Fe2Co3NiO8 (R-3m)

This crystal was built from FeNi2O4 (Fd-3m) by replacing 75% of the Ni by Co in an ordered pattern.

The geometry is from PBEsol (GPAW, 800 eV cutoff) under symmetry constraints. Values from the machine-learned potential PET-OMat-S follow a separate relaxation.

Computing times, on virtual CPUs of a shared server
Method | k-points | One run
PBEsol (GPAW) | 7×7×7 | 5.7 min on 8 CPUs
PET-OMat-S | n/a | under 1 s on 1 CPU
One run is the wall time to compute the 14-atom cell from scratch, at fixed geometry with those k-points, plus any analysis of its bands, orbitals and charges, which differs between methods.

PBEsol often misses the gap of magnetic compounds like this one. The spins were started parallel, and another order may lie lower.

data_Fe2Co3NiO8
_symmetry_space_group_name_H-M 'R-3m'
_symmetry_Int_Tables_number 166
_cell_length_a 5.712
_cell_length_b 5.712
_cell_length_c 14.018
_cell_angle_alpha 90
_cell_angle_beta 90
_cell_angle_gamma 120
loop_
_atom_site_label
_atom_site_fract_x
_atom_site_fract_y
_atom_site_fract_z
O1 0.1531 0.3062 0.0905
O2 0 0 0.2377
Fe1 0 0 0.3779
Co1 0 0.5 0.5
Ni1 0 0 0

At 0 K, PET-OMat-S finds no imaginary vibration at the zone centre. Its PBEsol energy of mixing from FeNi2O4 and FeCo2O4 in the Fd-3m structure is −42 meV/atom. That counts from a cell that was computed with no moment, though it may have one.

Property | Method and value
Volume per atom (Å³) | PET-OMat-S gives 9.99
Bulk modulus (GPa) | PET-OMat-S gives 170